Monoclinic ScY2Al2N5 from first principles

This crystal was modelled from ScIn2Al2N5 (C2/m; itself made from InN by substitution) by replacing In by Y.

How was it computed?
VASP relaxed the cell in PBE, with PBE PAW potentials (N, Al, Sc_sv, Y_sv), a 520 eV cutoff, Gaussian smearing of 0.02 eV. A copy was also relaxed with the machine-learned potential PET-OMat-S.

Computing times, on virtual CPUs of a shared server
Method | k-points | One run
PBE (VASP) | 8×8×8 | 3.5 min on 6 CPUs
PET-OMat-S | n/a | under 1 s on 1 CPU
One run is the wall time to compute the 10-atom cell from scratch, at fixed geometry with those k-points, plus any analysis of its bands, orbitals and charges, which differs between methods.

A machine-learned potential finds that this structure, once disturbed, distorts and gains at least 144 meV per atom.

Where are the atoms?
The crystal is monoclinic (C2/m). Its primitive cell in extended XYZ format, in Å:
10
Lattice="0 -3.1354 0 -5.4738 1.5677 -0.3947 -2.0008 1.5677 -7.196" pbc="T T T"
N -2.263 0 -4.441
N 0 0 0
N -5.211 0 -3.149
N -4.433 1.568 -5.891
N -3.041 -1.568 -1.7
Al -4.331 0 -1.374
Al -3.144 0 -6.217
Sc -3.737 1.568 -3.795
Y -1.377 0 -2.046
Y -6.097 0 -5.544

What does the calculation predict?
Property | PBE | PET-OMat-S
Band gap (eV) | 0.84 | n/a
Formation energy (eV/atom) | −1.366 | −1.427
Volume per atom (Å³) | 12.10 | 12.08
Bulk modulus (GPa) | n/a | 154
Harmonic-mean electron mass (m_e) | 0.329 | n/a
Harmonic-mean hole mass (m_e) | 0.44 | n/a

In PBE the gap is indirect; the valence edge is mainly N p; the conduction edge is mainly Y d and Sc d. Local-orbital LDA in the program CP2K disagrees on the formation energy, giving −1.800 eV/atom.

What is known of its stability?
At 0 K, PET-OMat-S finds it unstable, with imaginary vibration at the zone centre (down to 205i cm⁻¹).